Relaxed structures from a DFT study of C on As's site in InAs (F-43m)

They can include metastable forms and reference structures, such as a clean host or a free molecule. Learned potentials proposed many of the starting structures, and made any amorphous part.

A periodic cell (As26CIn27, charge -1), relaxed in r2SCAN+rVV10:
54
Lattice="9.1235 0 -9.1235 0 9.1235 -9.1235 9.1235 9.1235 0" pbc="T T T"
In 15.21 15.219 -18.236
In 9.353 9.345 -18.018
In 11.952 11.946 -18.031
As 13.635 13.633 -16.78
As 16.778 16.779 -16.756
C 10.647 10.659 -16.724
In 11.942 9.341 -15.431
In 9.336 11.943 -15.42
In 9.117 6.113 -15.191
In 6.11 9.12 -15.193
In 15.175 12.177 -15.203
In 12.173 15.171 -15.205
As 10.673 7.657 -13.734
As 13.628 10.603 -13.748
As 7.649 10.678 -13.732
As 10.594 13.636 -13.744
As 16.73 13.672 -13.688
As 13.68 16.72 -13.692
In 12.156 6.097 -12.162
In 9.113 9.118 -12.186
In 15.207 9.155 -12.167
In 12.168 12.177 -12.204
In 9.14 15.219 -12.165
In 15.204 15.199 -12.167
In 9.124 3.052 -12.128
In 3.057 9.119 -12.135
As 10.643 10.647 -10.664
As 10.694 4.512 -10.592
As 7.604 7.591 -10.644
As 13.686 7.616 -10.644
As 16.784 10.603 -10.587
As 4.517 10.68 -10.596
As 7.61 13.689 -10.643
As 13.681 13.671 -10.644
As 10.617 16.779 -10.593
In 6.118 3.051 -9.125
In 9.122 6.049 -9.128
In 3.057 6.112 -9.132
In 6.065 9.12 -9.136
In 12.156 9.138 -9.116
In 9.134 12.165 -9.116
As 7.655 4.511 -7.557
As 10.645 7.585 -7.605
As 4.515 7.659 -7.577
As 7.589 10.646 -7.605
As 13.7 10.644 -7.603
As 10.645 13.704 -7.603
In 6.086 6.096 -6.094
In 9.134 9.136 -6.09
In 12.159 12.162 -6.087
As 4.557 4.567 -4.569
As 7.605 7.614 -4.564
As 10.646 10.643 -4.545
In 6.084 3.044 -3.04

A periodic cell (As26CIn27, charge +1), relaxed in r2SCAN+rVV10:
54
Lattice="9.1235 0 -9.1235 0 9.1235 -9.1235 9.1235 9.1235 0" pbc="T T T"
As 17.073 17.054 -16.722
As 12.746 12.745 -16.445
C 11.356 11.351 -16.114
In 12.138 9.402 -15.263
In 9.424 12.139 -15.234
As 16.593 13.718 -13.917
As 13.722 16.606 -13.941
As 10.703 7.704 -13.721
As 7.692 10.72 -13.712
As 13.689 10.593 -13.477
As 10.608 13.711 -13.47
In 9.126 9.137 -12.166
In 15.184 15.206 -12.25
In 12.192 12.19 -12.021
As 10.547 4.502 -10.781
As 4.502 10.527 -10.792
As 7.583 7.576 -10.715
As 16.723 10.717 -10.707
As 10.719 16.733 -10.699
As 13.653 7.545 -10.564
As 10.632 10.628 -10.593
As 13.744 13.745 -10.599
As 7.549 13.634 -10.54
In 9.082 6.03 -9.194
In 6.049 9.091 -9.197
In 6.143 3.096 -9.101
In 3.085 6.136 -9.098
In 12.164 9.137 -9.067
In 9.152 12.148 -9.046
As 10.599 7.554 -7.665
As 4.53 7.7 -7.563
As 7.552 10.599 -7.647
As 13.722 10.669 -7.63
As 10.679 13.71 -7.609
As 7.706 4.519 -7.54
In 6.155 0.088 -6.106
In 11.982 5.947 -6.114
In 0.074 6.129 -6.091
In 6.096 6.098 -6.114
In 9.097 9.091 -6.13
In 5.936 11.988 -6.104
In 12.164 12.143 -6.107
As 4.56 4.567 -4.615
As 10.616 10.615 -4.634
As 7.596 7.587 -4.55
In 12.202 8.992 -3.275
In 9 12.209 -3.259
In 6.041 3.062 -3.073
In 3.049 6.059 -3.079
In 6.094 9.045 -2.973
In 9.038 6.103 -2.943
In 2.498 2.491 -0.306
In 0.313 0.326 -0.178
In 6.514 6.514 -0.147

A periodic cell (As26CIn27, atomic moments summing to 0.6 μB), relaxed in r2SCAN+rVV10:
54
Lattice="9.1235 0 -9.1235 0 9.1235 -9.1235 9.1235 9.1235 0" pbc="T T T"
As 17.01 17.003 -16.735
As 12.834 12.82 -16.499
C 11.426 11.45 -16.15
In 12.134 9.476 -15.3
In 9.477 12.16 -15.266
As 16.64 13.713 -13.873
As 13.736 16.639 -13.899
As 10.715 7.731 -13.746
As 7.714 10.741 -13.735
As 13.721 10.6 -13.507
As 10.626 13.737 -13.499
In 9.123 9.141 -12.182
In 15.2 15.204 -12.238
In 12.198 12.187 -12.071
As 10.563 4.484 -10.751
As 4.486 10.533 -10.771
As 7.595 7.584 -10.702
As 16.716 10.654 -10.694
As 10.659 16.712 -10.706
As 13.634 7.539 -10.574
As 10.638 10.637 -10.613
As 7.536 13.615 -10.555
As 13.74 13.732 -10.61
In 9.095 6.028 -9.183
In 6.046 9.099 -9.189
In 6.146 3.07 -9.125
In 3.067 6.141 -9.134
In 12.146 9.132 -9.071
In 9.145 12.14 -9.053
As 7.696 4.508 -7.551
As 10.607 7.551 -7.638
As 4.508 7.699 -7.574
As 7.554 10.604 -7.629
As 13.71 10.666 -7.629
As 10.671 13.715 -7.617
In 6.162 0.093 -6.1
In 12.067 5.957 -6.119
In 0.07 6.144 -6.089
In 6.081 6.096 -6.129
In 9.095 9.09 -6.113
In 5.956 12.056 -6.099
In 12.149 12.144 -6.107
As 4.549 4.566 -4.613
As 7.584 7.573 -4.554
As 10.616 10.612 -4.613
In 12.183 8.979 -3.231
In 8.997 12.18 -3.201
In 6.03 3.037 -3.078
In 3.02 6.062 -3.085
In 9.029 6.078 -2.956
In 6.085 9.041 -2.975
In 2.428 2.414 -0.256
In 0.329 0.319 -0.097
In 6.437 6.44 -0.115

A periodic cell (As63CIn64, charge -1), relaxed in r2SCAN+rVV10:
128
Lattice="-12.1647 0 12.1647 0 12.1647 12.1647 -12.1647 12.1647 0" pbc="T T T"
In -12.173 9.15 3.049
In -15.178 12.155 3.049
As -10.622 10.709 4.495
As -13.622 13.708 4.496
As -4.557 4.558 4.561
As -7.606 7.611 4.558
In -9.139 9.159 6.048
In -15.172 15.192 6.05
In -9.128 3.035 6.093
In -12.163 6.083 6.089
In -6.084 6.084 6.08
In -18.243 12.163 6.086
In -12.175 12.155 6.052
As -7.602 4.559 7.608
As -10.629 7.6 7.604
As -4.561 7.605 7.603
As -13.682 10.64 7.602
As -7.605 10.649 7.597
As -16.726 13.695 7.604
As -10.647 13.683 7.581
As -13.682 16.726 7.599
In -15.203 6.076 9.127
In -3.038 6.086 9.125
In -12.163 9.114 9.123
In -6.083 9.129 9.124
In -15.208 12.162 9.12
In -9.132 12.172 9.114
In -12.158 15.2 9.114
In -12.168 3.043 9.158
In -9.133 6.048 9.158
In -21.279 12.156 9.154
In -18.279 15.192 9.158
As -7.603 7.6 10.648
As -16.727 10.64 10.647
As -10.643 10.643 10.644
As -4.556 10.647 10.648
As -13.685 13.686 10.643
As -7.602 13.681 10.643
As -16.729 16.726 10.647
As -10.645 16.725 10.644
As -13.679 19.774 10.649
As -10.61 4.492 10.711
As -13.678 7.592 10.651
As -19.831 13.708 10.71
In -15.173 3.043 12.161
In -12.167 6.041 12.162
In -18.241 6.083 12.166
In -15.206 9.115 12.166
In -9.131 9.114 12.171
In -21.28 9.15 12.156
In -18.275 12.155 12.156
In -12.167 12.162 12.162
In -6.074 12.17 12.172
In -15.213 15.2 12.171
In -9.121 15.206 12.163
In -18.281 18.212 12.177
In -12.156 18.255 12.172
In -15.171 21.322 12.18
In -24.1 12.389 12.394
In -21.517 14.969 12.393
As -13.62 4.492 13.717
As -16.726 7.601 13.699
As -10.643 7.58 13.685
As -13.685 10.643 13.687
As -7.602 10.64 13.684
As -19.834 10.71 13.707
C -22.812 13.685 13.682
As -16.744 13.683 13.682
As -10.645 13.682 13.684
As -4.542 13.683 13.688
As -19.835 16.655 13.651
As -13.684 16.725 13.685
As -7.601 16.727 13.687
As -16.727 19.764 13.672
As -10.643 19.788 13.686
As -13.62 22.873 13.662
In -21.522 12.39 14.972
In -24.103 14.969 14.975
In -15.172 6.048 15.195
In -12.157 9.113 15.198
In -18.281 9.16 15.19
In -15.213 12.172 15.199
In -9.122 12.16 15.208
In -18.28 15.208 15.206
In -12.165 15.206 15.209
In -6.073 15.199 15.2
In -21.284 18.208 15.208
In -15.21 18.247 15.205
In -9.129 18.256 15.2
In -18.245 21.28 15.205
As -13.681 7.6 16.725
As -16.731 10.65 16.724
As -10.644 10.639 16.728
As -19.839 13.657 16.654
As -13.683 13.681 16.728
As -7.601 13.684 16.729
As -22.842 16.656 16.655
As -16.73 16.716 16.72
As -10.642 16.727 16.729
As -19.772 19.756 16.721
As -13.682 19.765 16.727
As -16.725 22.807 16.726
In -15.204 9.129 18.246
In -18.284 12.182 18.209
In -21.288 15.209 18.21
In -24.316 18.212 18.211
In -18.248 18.239 18.244
In -21.287 21.279 18.249
In -15.207 21.283 18.248
In -12.155 12.17 18.257
In -15.209 15.202 18.25
As -13.68 10.647 19.774
As -16.727 13.669 19.766
As -10.641 13.684 19.789
As -19.775 16.716 19.761
As -13.68 16.719 19.772
As -22.822 19.764 19.766
As -16.726 19.758 19.768
As -19.768 22.807 19.769
In -15.172 12.178 21.322
In -18.244 15.203 21.282
In -21.288 18.247 21.282
In -24.312 21.322 21.321
In -18.246 21.283 21.287
As -16.723 16.718 22.813
As -19.768 19.765 22.811
As -13.618 13.654 22.876
As -22.832 22.873 22.874

A periodic cell (As26CIn27, charge -1), relaxed in HSE06:
54
Lattice="9.1235 0 -9.1235 0 9.1235 -9.1235 9.1235 9.1235 0" pbc="T T T"
In 15.21 15.219 -18.232
In 9.351 9.348 -18.02
In 11.948 11.942 -18.026
As 13.636 13.637 -16.767
C 10.646 10.654 -16.726
As 16.779 16.78 -16.745
In 11.942 9.348 -15.431
In 9.343 11.942 -15.426
In 9.115 6.104 -15.193
In 6.103 9.118 -15.195
In 15.18 12.173 -15.206
In 12.168 15.178 -15.206
As 10.666 7.655 -13.737
As 13.633 10.616 -13.741
As 7.65 10.671 -13.735
As 10.606 13.637 -13.74
As 16.726 13.674 -13.687
As 13.682 16.718 -13.69
In 12.153 6.094 -12.164
In 9.114 9.118 -12.186
In 15.209 9.155 -12.164
In 6.085 12.164 -12.164
In 12.167 12.174 -12.196
In 9.143 15.219 -12.164
In 15.206 15.201 -12.165
In 9.122 3.051 -12.135
In 3.055 9.117 -12.143
As 10.641 10.645 -10.656
As 10.683 4.512 -10.593
As 7.606 7.596 -10.643
As 13.689 7.612 -10.646
As 16.781 10.618 -10.59
As 4.516 10.671 -10.597
As 7.607 13.694 -10.644
As 13.684 13.674 -10.647
As 10.627 16.778 -10.593
In 6.11 3.05 -9.127
In 3.055 6.104 -9.134
In 9.122 6.054 -9.127
In 6.064 9.119 -9.133
In 12.162 9.134 -9.12
In 9.131 12.169 -9.12
As 7.654 4.511 -7.568
As 10.644 7.595 -7.606
As 4.512 7.656 -7.583
As 7.597 10.645 -7.607
As 13.696 10.646 -7.601
As 10.646 13.699 -7.602
In 6.085 6.094 -6.096
In 9.132 9.133 -6.086
In 12.162 12.166 -6.085
As 4.561 4.569 -4.564
As 7.603 7.612 -4.561
As 10.648 10.645 -4.55

A periodic cell (As26CIn27, net moment 1 μB), relaxed in HSE06:
54
Lattice="9.1235 0 -9.1235 0 9.1235 -9.1235 9.1235 9.1235 0" pbc="T T T"
In 9.352 9.35 -18.02
In 11.946 11.945 -18.025
As 13.635 13.63 -16.767
C 10.647 10.648 -16.726
As 16.778 16.774 -16.746
In 11.942 9.348 -15.431
In 9.346 11.945 -15.427
In 9.115 6.109 -15.193
In 6.105 9.126 -15.193
In 15.178 12.178 -15.206
In 12.168 15.184 -15.207
As 10.667 7.649 -13.735
As 13.632 10.607 -13.742
As 7.649 10.671 -13.733
As 10.607 13.631 -13.741
As 16.725 13.669 -13.686
As 13.682 16.713 -13.69
In 6.082 6.085 -12.166
In 12.151 6.098 -12.162
In 9.113 9.127 -12.187
In 15.208 9.159 -12.165
In 12.168 12.179 -12.198
In 9.121 3.055 -12.134
In 3.057 9.126 -12.142
As 10.641 10.641 -10.656
As 10.681 4.506 -10.592
As 7.607 7.59 -10.642
As 13.688 7.608 -10.646
As 16.781 10.608 -10.589
As 4.518 10.671 -10.598
As 7.607 13.691 -10.644
As 13.685 13.669 -10.647
As 10.626 16.772 -10.595
In 6.112 3.055 -9.127
In 3.055 6.109 -9.133
In 9.122 6.058 -9.125
In 15.209 6.101 -9.108
In 6.064 9.126 -9.135
In 12.162 9.139 -9.12
In 9.13 12.176 -9.121
As 7.655 4.504 -7.567
As 4.514 7.65 -7.582
As 10.644 7.591 -7.606
As 7.596 10.64 -7.608
As 13.696 10.64 -7.6
As 10.647 13.694 -7.602
In 3.04 3.049 -6.084
In 6.086 6.097 -6.097
In 9.13 9.139 -6.086
As 4.561 4.566 -4.564
As 7.604 7.607 -4.561
As 10.649 10.64 -4.55
In 6.084 3.048 -3.041
In 9.143 6.1 -3.043

A periodic cell (As26CIn27, charge +1), relaxed in HSE06:
54
Lattice="9.1235 0 -9.1235 0 9.1235 -9.1235 9.1235 9.1235 0" pbc="T T T"
As 17.056 17.038 -16.719
As 12.737 12.735 -16.428
C 11.348 11.339 -16.104
In 12.144 9.399 -15.258
In 9.423 12.144 -15.231
As 16.598 13.718 -13.914
As 13.72 16.61 -13.932
As 10.708 7.706 -13.724
As 7.697 10.72 -13.715
As 13.689 10.591 -13.476
As 10.61 13.712 -13.471
In 15.186 15.205 -12.251
In 9.126 9.134 -12.173
In 12.192 12.189 -12.022
As 10.547 4.5 -10.77
As 4.502 10.532 -10.781
As 7.583 7.58 -10.716
As 16.731 10.724 -10.714
As 10.723 16.74 -10.704
As 13.638 7.555 -10.577
As 10.632 10.628 -10.598
As 7.559 13.625 -10.555
As 13.743 13.744 -10.599
In 9.078 6.031 -9.195
In 6.044 9.085 -9.195
In 6.145 3.093 -9.101
In 3.085 6.14 -9.1
In 12.157 9.139 -9.061
In 9.15 12.144 -9.043
As 10.597 7.548 -7.662
As 4.531 7.696 -7.558
As 7.543 10.598 -7.645
As 13.721 10.671 -7.624
As 10.68 13.714 -7.611
As 7.706 4.519 -7.542
In 6.155 0.088 -6.101
In 11.985 5.948 -6.109
In 0.078 6.131 -6.089
In 6.1 6.096 -6.111
In 9.093 9.089 -6.13
In 5.936 11.987 -6.096
In 12.163 12.147 -6.105
As 4.561 4.57 -4.612
As 10.615 10.614 -4.637
As 7.596 7.589 -4.547
In 12.207 9.002 -3.271
In 9.01 12.214 -3.26
In 6.039 3.054 -3.077
In 3.039 6.054 -3.081
In 6.096 9.046 -2.97
In 9.042 6.106 -2.945
In 2.506 2.499 -0.294
In 0.292 0.305 -0.185
In 6.538 6.54 -0.21

A periodic cell (As26CIn27, net moment 1 μB), relaxed in HSE06:
54
Lattice="9.1235 0 -9.1235 0 9.1235 -9.1235 9.1235 9.1235 0" pbc="T T T"
As 17.005 16.996 -16.736
As 12.824 12.812 -16.475
C 11.418 11.439 -16.133
In 12.14 9.474 -15.295
In 9.475 12.163 -15.264
In 15.079 12.056 -15.212
In 12.067 15.08 -15.232
As 16.644 13.716 -13.867
As 13.733 16.643 -13.89
As 10.718 7.731 -13.751
As 7.715 10.737 -13.741
As 13.718 10.602 -13.507
As 10.627 13.732 -13.499
In 9.126 9.139 -12.187
In 15.201 15.205 -12.236
In 12.201 12.188 -12.066
As 4.482 10.541 -10.758
As 10.566 4.479 -10.739
As 7.598 7.588 -10.704
As 16.717 10.661 -10.7
As 10.665 16.714 -10.711
As 13.623 7.548 -10.589
As 10.638 10.636 -10.613
As 7.543 13.611 -10.569
As 13.741 13.734 -10.607
In 9.092 6.028 -9.186
In 6.044 9.096 -9.191
In 6.147 3.07 -9.124
In 3.067 6.143 -9.133
In 12.144 9.132 -9.065
In 9.143 12.137 -9.051
As 7.697 4.508 -7.551
As 10.609 7.543 -7.636
As 4.508 7.7 -7.574
As 7.546 10.605 -7.626
As 13.714 10.668 -7.625
As 10.671 13.716 -7.617
In 6.161 0.087 -6.1
In 0.07 6.144 -6.089
In 6.08 6.094 -6.133
In 9.093 9.086 -6.117
In 12.15 12.145 -6.105
As 4.552 4.567 -4.611
As 7.579 7.573 -4.555
As 10.614 10.61 -4.616
In 12.186 8.99 -3.225
In 9.007 12.184 -3.199
In 6.028 3.027 -3.082
In 3.01 6.053 -3.087
In 9.037 6.08 -2.963
In 6.085 9.047 -2.979
In 2.424 2.411 -0.236
In 6.465 6.471 -0.172
In 0.317 0.309 -0.115

A periodic cell (As26CIn27, charge -1), relaxed in DD-RSH-CAM:
54
Lattice="9.1235 0 -9.1235 0 9.1235 -9.1235 9.1235 9.1235 0" pbc="T T T"
In 15.21 15.219 -18.233
In 9.352 9.348 -18.019
In 11.947 11.941 -18.025
As 13.635 13.636 -16.771
C 10.646 10.654 -16.726
As 16.78 16.781 -16.748
In 11.941 9.348 -15.432
In 9.344 11.94 -15.426
In 9.114 6.106 -15.193
In 6.105 9.118 -15.195
In 15.178 12.174 -15.206
In 12.169 15.176 -15.206
As 10.67 7.656 -13.738
As 13.632 10.612 -13.742
As 7.65 10.675 -13.735
As 10.601 13.636 -13.741
As 16.727 13.674 -13.687
As 13.681 16.718 -13.69
In 12.153 6.095 -12.164
In 9.114 9.118 -12.188
In 15.209 9.156 -12.164
In 6.085 12.164 -12.164
In 12.167 12.174 -12.198
In 9.142 15.219 -12.164
In 15.206 15.201 -12.165
In 9.122 3.051 -12.133
In 3.055 9.117 -12.141
As 10.641 10.645 -10.658
As 10.687 4.512 -10.592
As 7.607 7.596 -10.642
As 13.689 7.613 -10.646
As 16.782 10.614 -10.588
As 4.516 10.675 -10.596
As 7.607 13.694 -10.643
As 13.684 13.673 -10.647
As 10.624 16.779 -10.592
In 6.112 3.051 -9.127
In 3.056 6.105 -9.134
In 9.122 6.052 -9.127
In 6.063 9.119 -9.133
In 12.161 9.135 -9.12
In 9.131 12.168 -9.119
As 7.655 4.511 -7.564
As 10.644 7.594 -7.606
As 4.511 7.657 -7.579
As 7.595 10.645 -7.607
As 13.697 10.646 -7.601
As 10.646 13.701 -7.602
In 6.085 6.094 -6.096
In 9.132 9.134 -6.086
In 12.162 12.165 -6.085
As 4.56 4.569 -4.565
As 7.603 7.612 -4.561
As 10.648 10.645 -4.548

A periodic cell (As26CIn27, net moment 1 μB), relaxed in DD-RSH-CAM:
54
Lattice="9.1235 0 -9.1235 0 9.1235 -9.1235 9.1235 9.1235 0" pbc="T T T"
In 9.353 9.35 -18.019
In 11.946 11.944 -18.024
As 13.634 13.63 -16.772
C 10.647 10.647 -16.726
As 16.779 16.775 -16.749
In 11.941 9.348 -15.432
In 9.347 11.943 -15.428
In 9.115 6.11 -15.193
In 6.107 9.126 -15.193
In 15.176 12.178 -15.206
In 12.168 15.181 -15.207
As 10.67 7.65 -13.735
As 13.631 10.604 -13.744
As 7.65 10.675 -13.733
As 10.602 13.63 -13.742
As 16.726 13.668 -13.686
As 13.681 16.713 -13.691
In 6.082 6.084 -12.166
In 12.151 6.098 -12.162
In 9.112 9.126 -12.188
In 15.208 9.159 -12.165
In 12.168 12.179 -12.2
In 9.121 3.055 -12.132
In 3.057 9.126 -12.14
As 10.641 10.641 -10.658
As 10.686 4.505 -10.591
As 7.607 7.59 -10.642
As 13.688 7.609 -10.646
As 16.783 10.605 -10.588
As 4.518 10.675 -10.597
As 7.607 13.692 -10.644
As 13.685 13.668 -10.647
As 10.623 16.774 -10.594
In 6.114 3.055 -9.127
In 3.056 6.11 -9.134
In 9.122 6.056 -9.125
In 15.209 6.101 -9.109
In 6.063 9.126 -9.136
In 12.161 9.14 -9.12
In 9.13 12.175 -9.121
As 7.656 4.504 -7.563
As 10.644 7.59 -7.606
As 4.513 7.651 -7.579
As 7.594 10.641 -7.608
As 13.698 10.64 -7.6
As 10.647 13.696 -7.602
In 3.04 3.048 -6.084
In 6.086 6.098 -6.097
In 9.131 9.139 -6.086
As 4.56 4.566 -4.564
As 7.604 7.608 -4.561
As 10.649 10.64 -4.548
In 6.084 3.048 -3.041
In 9.143 6.1 -3.043

A periodic cell (As26CIn27, charge +1), relaxed in DD-RSH-CAM:
54
Lattice="9.1235 0 -9.1235 0 9.1235 -9.1235 9.1235 9.1235 0" pbc="T T T"
As 17.06 17.041 -16.715
As 12.741 12.739 -16.437
C 11.354 11.345 -16.104
In 12.141 9.399 -15.265
In 9.423 12.142 -15.236
As 16.593 13.722 -13.921
As 13.724 16.606 -13.941
As 10.71 7.709 -13.726
As 7.698 10.723 -13.716
As 13.689 10.591 -13.478
As 10.609 13.712 -13.472
In 15.186 15.205 -12.252
In 9.125 9.133 -12.173
In 12.193 12.19 -12.021
As 10.548 4.503 -10.774
As 4.505 10.533 -10.785
As 7.583 7.579 -10.716
As 16.734 10.719 -10.713
As 10.717 16.744 -10.702
As 13.637 7.546 -10.569
As 10.631 10.627 -10.598
As 13.745 13.746 -10.597
As 7.549 13.623 -10.546
In 9.078 6.029 -9.196
In 6.043 9.085 -9.197
In 6.148 3.092 -9.101
In 3.083 6.143 -9.1
In 12.158 9.139 -9.062
In 9.152 12.144 -9.043
As 10.597 7.549 -7.665
As 4.531 7.698 -7.557
As 7.543 10.598 -7.647
As 13.722 10.672 -7.624
As 10.682 13.715 -7.61
As 7.708 4.517 -7.539
In 6.156 0.088 -6.101
In 11.988 5.947 -6.116
In 0.079 6.131 -6.088
In 6.1 6.097 -6.113
In 9.094 9.089 -6.131
In 5.935 11.991 -6.103
In 12.162 12.145 -6.104
As 4.56 4.571 -4.615
As 10.615 10.613 -4.631
As 7.596 7.59 -4.548
In 12.21 8.996 -3.274
In 9.005 12.217 -3.263
In 6.039 3.056 -3.078
In 3.04 6.055 -3.082
In 6.094 9.041 -2.966
In 9.037 6.103 -2.94
In 2.507 2.499 -0.299
In 0.299 0.313 -0.169
In 6.523 6.525 -0.18

A periodic cell (As26CIn27, net moment 1 μB), relaxed in DD-RSH-CAM:
54
Lattice="9.1235 0 -9.1235 0 9.1235 -9.1235 9.1235 9.1235 0" pbc="T T T"
As 17.006 16.997 -16.733
As 12.828 12.816 -16.489
C 11.422 11.445 -16.139
In 12.133 9.475 -15.303
In 9.476 12.157 -15.269
In 15.078 12.061 -15.219
As 16.642 13.719 -13.872
As 13.737 16.641 -13.896
As 10.721 7.734 -13.753
As 7.717 10.741 -13.741
As 13.718 10.599 -13.511
As 10.626 13.734 -13.502
In 9.124 9.138 -12.188
In 15.201 15.206 -12.237
In 12.202 12.188 -12.067
As 4.487 10.542 -10.762
As 10.568 4.483 -10.742
As 7.598 7.587 -10.704
As 16.722 10.656 -10.696
As 10.659 16.719 -10.707
As 13.622 7.539 -10.582
As 10.638 10.636 -10.615
As 7.534 13.609 -10.56
As 13.742 13.735 -10.604
In 9.092 6.026 -9.186
In 6.043 9.095 -9.191
In 6.151 3.069 -9.123
In 3.066 6.147 -9.132
In 12.145 9.132 -9.066
In 9.144 12.138 -9.05
As 10.609 7.544 -7.638
As 4.506 7.702 -7.571
As 7.546 10.605 -7.628
As 13.714 10.669 -7.625
As 10.673 13.717 -7.617
As 7.699 4.506 -7.547
In 6.163 0.089 -6.1
In 12.072 5.956 -6.116
In 0.072 6.145 -6.088
In 6.08 6.094 -6.136
In 9.094 9.086 -6.117
In 12.149 12.144 -6.104
As 4.552 4.568 -4.614
As 7.579 7.573 -4.557
As 10.614 10.61 -4.611
In 12.189 8.986 -3.227
In 9.003 12.187 -3.199
In 6.029 3.029 -3.084
In 3.011 6.056 -3.089
In 9.031 6.078 -2.958
In 6.083 9.042 -2.975
In 2.428 2.413 -0.245
In 0.322 0.313 -0.096
In 6.445 6.452 -0.139
